Relaxed structures: TiRhCoSn

In TiRhCoSn, every Sn atom was replaced by Ga, Ge or Pb. Each began in the structure of TiRhCoSn, and the atoms and the lattice relaxed within its symmetry.

TiRhCoPb (R3m), held on the lattice of TiRhCoSn, spin-polarized, relaxed in PBEsol (VASP):
{"group": "R3m", "cell": {"a": 4.354, "c": 10.677}, "sites": [["Co", "3a", 0, 0, 0.2517], ["Pb", "3a", 0, 0, 0.4999], ["Rh", "3a", 0, 0, 0.7487], ["Ti", "3a", 0, 0, 0.9997]]}
